Relaxed structures: MgTe

One point defect at a time was put into strained MgTe: Mg vacancy; Cu interstitial. The perfect cell has 36 atoms. Its lattice was held, and the atoms relaxed.

A neutral Mg vacancy in MgTe (P63mc), under -0.75% of biaxial strain in the (0001) plane, 36-atom cell, spin-polarized, relaxed in PBE (VASP):
{"group": "R3m", "cell": {"a": 13.716, "c": 22.642}, "sites": [["Mg", "3a", 0, 0, 0.111], ["Mg", "3a", 0, 0, 0.4455], ["Mg", "9b", 0.1097, 0.2195, 0.614], ["Mg", "9b", 0.1105, 0.2211, 0.9426], ["Mg", "9b", 0.111, 0.2221, 0.2785], ["Mg", "18c", 0.0024, 0.3351, 0.445], ["Te", "3a", 0, 0, 0.3209], ["Te", "3a", 0, 0, 0.6598], ["Te", "3a", 0, 0, 0.9868], ["Te", "9b", 0.1079, 0.2157, 0.8182], ["Te", "9b", 0.1107, 0.2214, 0.4885], ["Te", "9b", 0.1111, 0.2222, 0.1537], ["Te", "18c", 0.0001, 0.3343, 0.6535]]}

A neutral Cu interstitial in MgTe (P63mc), under -0.75% of biaxial strain in the (0001) plane, 36-atom cell, spin-polarized, relaxed in PBE (VASP):
{"group": "R3m", "cell": {"a": 13.716, "c": 22.642}, "sites": [["Cu", "3a", 0, 0, 0.0138], ["Mg", "9b", 0.109, 0.5545, 0.6672], ["Mg", "9b", 0.1098, 0.2197, 0.6694], ["Mg", "9b", 0.111, 0.2219, 0.3369], ["Mg", "9b", 0.2217, 0.1109, 0.1713], ["Mg", "9b", 0.222, 0.4441, 0.1699], ["Mg", "9b", 0.2221, 0.1111, 0.8365], ["Te", "9b", 0.1106, 0.5553, 0.5439], ["Te", "9b", 0.1108, 0.5554, 0.8793], ["Te", "9b", 0.1111, 0.2222, 0.5451], ["Te", "9b", 0.2212, 0.4424, 0.7136], ["Te", "9b", 0.222, 0.444, 0.3787], ["Te", "9b", 0.2221, 0.4441, 0.0454]]}
